Relaxed structures: Co3In2O8

In Co3In2O8, a fraction x of the In atoms was replaced by Tl. Every composition used one cell of 13 atoms with 2 of these sites, and the atoms and the lattice relaxed.

Co3In2O8 (C2/m), spin-polarized, relaxed in PBEsol:
{"group": "C2/m", "cell": {"a": 10.336, "b": 5.738, "c": 4.826, "beta": 109.66}, "sites": [["Co", "2a", 0, 0, 0], ["Co", "4h", 0, 0.2533, 0.5], ["In", "4i", 0.2199, 0.5, 0.1625], ["O", "4i", 0.0989, 0, 0.4092], ["O", "4i", 0.1044, 0.5, 0.4467], ["O", "8j", 0.1104, 0.2199, 0.8953]]}

Co3In2O8 (C2/m), spin-polarized, relaxed in r2SCAN+rVV10:
{"group": "C2/m", "cell": {"a": 10.347, "b": 5.707, "c": 4.82, "beta": 109.87}, "sites": [["Co", "2a", 0, 0, 0], ["Co", "4h", 0, 0.2545, 0.5], ["In", "4i", 0.2218, 0.5, 0.1646], ["O", "4i", 0.1006, 0, 0.4109], ["O", "4i", 0.1046, 0.5, 0.4439], ["O", "8j", 0.111, 0.2221, 0.8969]]}

Co3In2O8 (C2/m), spin-polarized, relaxed in HSE06:
{"group": "C2/m", "cell": {"a": 10.351, "b": 5.702, "c": 4.834, "beta": 109.82}, "sites": [["Co", "2a", 0, 0, 0], ["Co", "4h", 0, 0.2544, 0.5], ["In", "4i", 0.2221, 0.5, 0.1631], ["O", "4i", 0.0998, 0.5, 0.4326], ["O", "4i", 0.1002, 0, 0.4113], ["O", "8j", 0.1119, 0.2216, 0.8956]]}

Co3In2O8 (C2/m), spin-polarized, relaxed in HSE12:
{"group": "C2/m", "cell": {"a": 10.335, "b": 5.683, "c": 4.825, "beta": 109.96}, "sites": [["Co", "2a", 0, 0, 0], ["Co", "4h", 0, 0.2545, 0.5], ["In", "4i", 0.2226, 0.5, 0.1634], ["O", "4i", 0.0997, 0.5, 0.4319], ["O", "4i", 0.1004, 0, 0.412], ["O", "8j", 0.1119, 0.222, 0.8965]]}

Co3TlInO8 (Cm), spin-polarized, relaxed in PBEsol:
{"group": "Cm", "cell": {"a": 10.491, "b": 5.768, "c": 4.859, "beta": 109.33}, "sites": [["Co", "2a", 0.5, 0.5, 0.0012], ["Co", "4b", 0.0008, 0.2526, 0.5004], ["In", "2a", 0.2202, 0.5, 0.1647], ["O", "2a", 0.0958, 0, 0.405], ["O", "2a", 0.1042, 0.5, 0.4459], ["O", "2a", 0.397, 0, 0.535], ["O", "2a", 0.4027, 0.5, 0.5937], ["O", "4b", 0.1053, 0.2244, 0.8953], ["O", "4b", 0.3924, 0.2877, 0.1136], ["Tl", "2a", 0.283, 0, 0.836]]}

Co3TlInO8 (Cm), spin-polarized, relaxed in r2SCAN+rVV10:
{"group": "Cm", "cell": {"a": 10.48, "b": 5.739, "c": 4.852, "beta": 109.64}, "sites": [["Co", "2a", 0.0001, 0, 0.0009], ["Co", "4b", 0.0007, 0.2537, 0.5003], ["In", "2a", 0.222, 0.5, 0.1674], ["O", "2a", 0.0978, 0, 0.4075], ["O", "2a", 0.1041, 0.5, 0.4427], ["O", "2a", 0.3958, 0, 0.5378], ["O", "2a", 0.4008, 0.5, 0.5916], ["O", "4b", 0.1068, 0.2263, 0.8973], ["O", "4b", 0.3913, 0.2856, 0.1111], ["Tl", "2a", 0.2816, 0, 0.8348]]}

Co3TlInO8 (Cm), spin-polarized, relaxed in HSE06:
{"group": "Cm", "cell": {"a": 10.462, "b": 5.724, "c": 4.874, "beta": 109.5}, "sites": [["Co", "2a", 0.0011, 0, 0.0035], ["Co", "4b", 0.0011, 0.2535, 0.5009], ["In", "2a", 0.225, 0.5, 0.1645], ["O", "2a", 0.0949, 0.5, 0.4274], ["O", "2a", 0.0983, 0, 0.4076], ["O", "2a", 0.3939, 0, 0.5462], ["O", "2a", 0.4025, 0.5, 0.5912], ["O", "4b", 0.1091, 0.2274, 0.8978], ["O", "4b", 0.3909, 0.2845, 0.1129], ["Tl", "2a", 0.2819, 0, 0.8363]]}

Co3TlInO8 (Cm), spin-polarized, relaxed in HSE12:
{"group": "Cm", "cell": {"a": 10.462, "b": 5.71, "c": 4.87, "beta": 109.86}, "sites": [["Co", "2a", 0.0015, 0, 0.0043], ["Co", "4b", 0.0003, 0.2526, 0.5021], ["In", "2a", 0.2272, 0.5, 0.1617], ["O", "2a", 0.0947, 0.5, 0.4261], ["O", "2a", 0.0978, 0, 0.41], ["O", "2a", 0.3936, 0, 0.5473], ["O", "2a", 0.4013, 0.5, 0.5903], ["O", "4b", 0.1097, 0.228, 0.9001], ["O", "4b", 0.3912, 0.2836, 0.1107], ["Tl", "2a", 0.2816, 0, 0.8346]]}

Co3Tl2O8 (C2/m), spin-polarized, relaxed in PBEsol:
{"group": "C2/m", "cell": {"a": 10.72, "b": 5.779, "c": 4.882, "beta": 108.63}, "sites": [["Co", "2a", 0, 0, 0], ["Co", "4h", 0, 0.2522, 0.5], ["O", "4i", 0.0937, 0, 0.4011], ["O", "4i", 0.1021, 0.5, 0.4627], ["O", "8j", 0.1014, 0.2175, 0.8857], ["Tl", "4i", 0.2194, 0.5, 0.1675]]}

Co3Tl2O8 (C2/m), spin-polarized, relaxed in r2SCAN+rVV10:
{"group": "C2/m", "cell": {"a": 10.653, "b": 5.755, "c": 4.876, "beta": 109.05}, "sites": [["Co", "2a", 0, 0, 0], ["Co", "4h", 0, 0.2529, 0.5], ["O", "4i", 0.096, 0, 0.4038], ["O", "4i", 0.1034, 0.5, 0.4594], ["O", "8j", 0.1038, 0.2191, 0.8884], ["Tl", "4i", 0.2202, 0.5, 0.1689]]}

Co3Tl2O8 (C2/m), spin-polarized, relaxed in HSE06:
{"group": "C2/m", "cell": {"a": 10.59, "b": 5.753, "c": 4.89, "beta": 108.95}, "sites": [["Co", "2a", 0, 0, 0], ["Co", "4h", 0, 0.2526, 0.5], ["O", "4i", 0.0957, 0, 0.4043], ["O", "4i", 0.0978, 0.5, 0.4396], ["O", "8j", 0.1071, 0.2191, 0.8885], ["Tl", "4i", 0.2211, 0.5, 0.1664]]}
